Monoclinic HfVCo2B6 from first principles

HfVCo2B6 was modelled from TiCoB3 (Cmcm) by making a 2 + 2 superlattice of Ti and Hf (001) planes (on the ordered crystal's own axes), then replacing Ti by V.

The geometry is from r2SCAN (500 eV cutoff) under symmetry constraints. Single-point runs followed with the hybrid HSE06. Values from PBEsol follow a separate relaxation.

Computing times, on virtual CPUs of a shared AMD EPYC server
Method | k-points | One run
r2SCAN | 10×5×10 | 2.5 min on 2 CPUs
PBEsol | 10×5×10 | 2.9 min on 1 CPU
r2SCAN+rVV10 | 10×5×10 | 2.5 min on 2 CPUs
HSE06 | 10×5×10 | 5 min on 16 CPUs
One run is the wall time to compute the 20-atom cell from scratch, at fixed geometry with those k-points, plus any analysis of its bands, orbitals and charges, which differs between methods.

The properties listed below are for a state with no moment on Co. HSE06 tends to make a metal's bands too wide and its moments too large, so a GGA is often nearer to measurement. The density of states is a broadened average over interpolated bands, and can be 20% or more from the value at the Fermi level itself.

data_HfVCo2B6
_symmetry_space_group_name_H-M 'C2/m'
_symmetry_Int_Tables_number 12
_cell_length_a 17.602
_cell_length_b 3.156
_cell_length_c 6.052
_cell_angle_alpha 90
_cell_angle_beta 90.06
_cell_angle_gamma 90
loop_
_atom_site_label
_atom_site_fract_x
_atom_site_fract_y
_atom_site_fract_z
B1 0.3717 0 0.3686
B2 0.6283 0 0.1188
B3 0.4731 0 0.3666
B4 0.525 0 0.1187
B5 0.3176 0 0.6254
B6 0.3189 0 0.1244
Hf1 0.077 0 0.3734
V1 0.0764 0 0.8759
Co1 0.2052 0 0.6315
Co2 0.2049 0 0.1192

Formation energy (eV/atom): r2SCAN gives −0.603, PBEsol gives −0.683
Volume per atom (Å³): r2SCAN gives 8.40, PBEsol gives 8.31
Density of states within 0.4 eV of E_F (states/eV per atom): r2SCAN gives 0.28, HSE06 gives 0.19, PBEsol gives 0.32
Highest phonon at Γ (cm⁻¹): PBEsol gives 989

It has no band gap in r2SCAN, and the states at the Fermi level are mainly Co d and V d. It has none in HSE06 either.

At 0 K, PBEsol finds no imaginary vibration at the zone centre.